Relaxed structures: PbS

In PbS, one S atom in 16 was replaced by Cl or As. All runs used one cell of 32 atoms, in which the atoms and the lattice relaxed.

Cl substituting for S in PbS (Fm-3m), 1 in 16, relaxed in PBEsol (VASP):
{"group": "Im-3m", "cell": {"a": 11.82}, "sites": [["Cl", "2a", 0, 0, 0], ["Pb", "8c", 0.25, 0.25, 0.25], ["Pb", "12d", 0, 0.25, 0.5], ["Pb", "12e", 0, 0, 0.2591], ["S", "6b", 0, 0, 0.5], ["S", "24h", 0, 0.2498, 0.2498]]}

Cl substituting for S in PbS (Fm-3m), 1 in 16, relaxed in LDA (CP2K):
{"group": "Im-3m", "cell": {"a": 11.653}, "sites": [["Cl", "2a", 0, 0, 0], ["Pb", "8c", 0.25, 0.25, 0.25], ["Pb", "12d", 0, 0.25, 0.5], ["Pb", "12e", 0, 0, 0.2591], ["S", "6b", 0, 0, 0.5], ["S", "24h", 0, 0.2499, 0.2499]]}
